Relaxed structures: InAl3P4

In InAl3P4, every Al atom was replaced by B or Ga. Each began in the structure of InAl3P4, and the atoms and the lattice relaxed within its symmetry.

InB3P4 (P-4m2), relaxed in r2SCAN (VASP):
{"group": "P-4m2", "cell": {"a": 3.373, "c": 10.182}, "sites": [["B", "1b", 0.5, 0.5, 0], ["B", "2e", 0, 0, 0.2186], ["In", "1c", 0.5, 0.5, 0.5], ["P", "2g", 0, 0.5, 0.3235], ["P", "2g", 0, 0.5, 0.891]]}

InGa3P4 (P-4m2), relaxed in r2SCAN (VASP):
{"group": "P-4m2", "cell": {"a": 3.926, "c": 11.172}, "sites": [["Ga", "1b", 0.5, 0.5, 0], ["Ga", "2e", 0, 0, 0.24], ["In", "1c", 0.5, 0.5, 0.5], ["P", "2g", 0, 0.5, 0.3588], ["P", "2g", 0, 0.5, 0.8801]]}

InGa3P4 (P-4m2), held on the lattice of InAl3P4, relaxed in r2SCAN (VASP):
{"group": "P-4m2", "cell": {"a": 3.941, "c": 11.161}, "sites": [["Ga", "1b", 0.5, 0.5, 0], ["Ga", "2e", 0, 0, 0.24], ["In", "1c", 0.5, 0.5, 0.5], ["P", "2g", 0, 0.5, 0.3588], ["P", "2g", 0, 0.5, 0.8801]]}

InGa3P4 (P-4m2), held on the lattice of InAl3P4, relaxed in PBEsol (VASP):
{"group": "P-4m2", "cell": {"a": 3.939, "c": 11.131}, "sites": [["Ga", "1b", 0.5, 0.5, 0], ["Ga", "2e", 0, 0, 0.2402], ["In", "1c", 0.5, 0.5, 0.5], ["P", "2g", 0, 0.5, 0.359], ["P", "2g", 0, 0.5, 0.88]]}
